Relaxed structures: SnP2O6F2

In SnP2O6F2, every Sn atom was replaced by Si, Ge or Pb. Each began in the structure of SnP2O6F2, and the atoms and the lattice relaxed within its symmetry.

SnP2O6F2 (P-3), relaxed in rev-vdW-DF2 (VASP):
{"group": "P-3", "cell": {"a": 5.04, "c": 6.743}, "sites": [["F", "2d", "1/3", "2/3", 0.5313], ["O", "6g", 0.0629, 0.7064, 0.822], ["P", "2d", "1/3", "2/3", 0.7628], ["Sn", "1a", 0, 0, 0]]}

PbP2O6F2 (P-3), relaxed in rev-vdW-DF2 (VASP):
{"group": "P-3", "cell": {"a": 5.078, "c": 6.959}, "sites": [["F", "2d", "1/3", "2/3", 0.5346], ["O", "6g", 0.0502, 0.6824, 0.8168], ["P", "2d", "1/3", "2/3", 0.7592], ["Pb", "1a", 0, 0, 0]]}

GeP2O6F2 (P-3), held on the lattice of SnP2O6F2, relaxed in r2SCAN+D3(BJ) (VASP):
{"group": "P-3", "cell": {"a": 5.028, "c": 6.604}, "sites": [["F", "2d", "1/3", "2/3", 0.5474], ["Ge", "1a", 0, 0, 0], ["O", "6g", 0.0929, 0.7508, 0.8377], ["P", "2d", "1/3", "2/3", 0.7811]]}

GeP2O6F2 (P-3), held on the lattice of SnP2O6F2, relaxed in rev-vdW-DF2 (VASP):
{"group": "P-3", "cell": {"a": 5.04, "c": 6.743}, "sites": [["F", "2d", "1/3", "2/3", 0.5521], ["Ge", "1a", 0, 0, 0], ["O", "6g", 0.0843, 0.7424, 0.8391], ["P", "2d", "1/3", "2/3", 0.7837]]}
